Relaxed structures: Hf3V2C3N2

In Hf3V2C3N2, every Hf atom was replaced by Ti or Zr. Each began in the structure of Hf3V2C3N2, and the atoms and the lattice relaxed within its symmetry.

Hf3V2C3N2 (I4/mmm), relaxed in r2SCAN:
{"group": "I4/mmm", "cell": {"a": 3.132, "c": 22.29}, "sites": [["C", "2b", 0, 0, 0.5], ["C", "4e", 0, 0, 0.2946], ["Hf", "2a", 0, 0, 0], ["Hf", "4e", 0, 0, 0.3929], ["N", "4e", 0, 0, 0.1031], ["V", "4e", 0, 0, 0.207]]}

Ti3V2C3N2 (I4/mmm), relaxed in PBEsol:
{"group": "I4/mmm", "cell": {"a": 2.958, "c": 21.017}, "sites": [["C", "2b", 0, 0, 0.5], ["C", "4e", 0, 0, 0.298], ["N", "4e", 0, 0, 0.1014], ["Ti", "2a", 0, 0, 0], ["Ti", "4e", 0, 0, 0.3978], ["V", "4e", 0, 0, 0.2021]]}

Ti3V2C3N2 (I4/mmm), relaxed in HSE06:
{"group": "I4/mmm", "cell": {"a": 2.957, "c": 21.056}, "sites": [["C", "2b", 0, 0, 0.5], ["C", "4e", 0, 0, 0.298], ["N", "4e", 0, 0, 0.1014], ["Ti", "2a", 0, 0, 0], ["Ti", "4e", 0, 0, 0.3967], ["V", "4e", 0, 0, 0.2032]]}

Zr3V2C3N2 (I4/mmm), relaxed in PBEsol (doubtful: two programs disagree under PBEsol):
{"group": "I4/mmm", "cell": {"a": 3.141, "c": 22.217}, "sites": [["C", "2b", 0, 0, 0.5], ["C", "4e", 0, 0, 0.2935], ["N", "4e", 0, 0, 0.1051], ["V", "4e", 0, 0, 0.2059], ["Zr", "2a", 0, 0, 0], ["Zr", "4e", 0, 0, 0.3933]]}

Zr3V2C3N2 (I4/mmm), relaxed in HSE06:
{"group": "I4/mmm", "cell": {"a": 3.145, "c": 22.328}, "sites": [["C", "2b", 0, 0, 0.5], ["C", "4e", 0, 0, 0.2933], ["N", "4e", 0, 0, 0.1046], ["V", "4e", 0, 0, 0.2073], ["Zr", "2a", 0, 0, 0], ["Zr", "4e", 0, 0, 0.3923]]}

Ti3V2C3N2 (I4/mmm), held on the lattice of Hf3V2C3N2, relaxed in r2SCAN:
{"group": "I4/mmm", "cell": {"a": 3.132, "c": 22.291}, "sites": [["C", "2b", 0, 0, 0.5], ["C", "4e", 0, 0, 0.2973], ["N", "4e", 0, 0, 0.1014], ["Ti", "2a", 0, 0, 0], ["Ti", "4e", 0, 0, 0.3957], ["V", "4e", 0, 0, 0.2052]]}

Ti3V2C3N2 (I4/mmm), held on the lattice of Hf3V2C3N2, relaxed in PBEsol:
{"group": "I4/mmm", "cell": {"a": 3.113, "c": 22.078}, "sites": [["C", "2b", 0, 0, 0.5], ["C", "4e", 0, 0, 0.2973], ["N", "4e", 0, 0, 0.1016], ["Ti", "2a", 0, 0, 0], ["Ti", "4e", 0, 0, 0.3965], ["V", "4e", 0, 0, 0.2041]]}

Ti3V2C3N2 (I4/mmm), held on the lattice of Hf3V2C3N2, relaxed in HSE06:
{"group": "I4/mmm", "cell": {"a": 3.123, "c": 22.235}, "sites": [["C", "2b", 0, 0, 0.5], ["C", "4e", 0, 0, 0.2973], ["N", "4e", 0, 0, 0.1017], ["Ti", "2a", 0, 0, 0], ["Ti", "4e", 0, 0, 0.3936], ["V", "4e", 0, 0, 0.206]]}
